Tetragonal Lu5ScAl2N from first principles

Lu5ScAl2N was modelled from Sc6Al2N (Fm-3m) by replacing 83.3% of the Sc by Lu in an ordered pattern.

We optimised the atoms and lattice with plane-wave r2SCAN, keeping the symmetry. For comparison we relaxed it with the hybrid HSE06 and PBEsol.

Computing times, on virtual CPUs of a shared AMD EPYC server
Method | k-points | One run
r2SCAN | 7×7×7 | 1.7 min on 1 CPU
PBEsol | 7×7×7 | 65 s on 1 CPU
r2SCAN+SOC | 7×7×7 | 2.2 min on 6 CPUs
HSE06 | 7×7×7 | 81 s on 12 CPUs
One run is the wall time to compute the 9-atom cell from scratch, at fixed geometry with those k-points, plus any analysis of its bands, orbitals and charges, which differs between methods.

HSE06 tends to make a metal's bands too wide and its moments too large, so a GGA is often nearer to measurement. The density of states is a broadened average over interpolated bands, and can be 20% or more from the value at the Fermi level itself.

The crystal is tetragonal (I4mm). Its primitive cell in fractional coordinates:
a, b, c = 6.497, 6.497, 6.535 Å; α, β, γ = 59.8°, 59.8°, 60.39°
N 0.0062 0.0062 0.9938
Al 0.25 0.25 0.25
Al 0.75 0.75 0.75
Lu 0.7515 0.2473 0.2485
Lu 0.2473 0.7515 0.7527
Lu 0.2473 0.7515 0.2485
Lu 0.7515 0.2473 0.7527
Lu 0.7538 0.7538 0.2462
Sc 0.2425 0.2425 0.7575

At 0 K, PBEsol finds no imaginary vibration at the zone centre. Its r2SCAN energy of mixing from Sc6Al2N and Lu6Al2N in the Fm-3m structure is +4 meV/atom.

Property | Method and value
Formation energy (eV/atom) | r2SCAN gives −0.660, HSE06 gives −0.613, PBEsol gives −0.614
Volume per atom (Å³) | r2SCAN gives 21.67, HSE06 gives 22.21, PBEsol gives 21.07
Bulk modulus (GPa) | r2SCAN gives 75, PBEsol gives 76
Density of states within 0.4 eV of E_F (states/eV per atom) | r2SCAN gives 0.74, HSE06 gives 0.65, PBEsol gives 0.73
Shear modulus (GPa) | r2SCAN gives 51, PBEsol gives 53
Debye temperature from elasticity (K) | r2SCAN gives 292, PBEsol gives 294

It has no band gap in r2SCAN, and the states at the Fermi level are mainly Lu d. It has none in HSE06 either.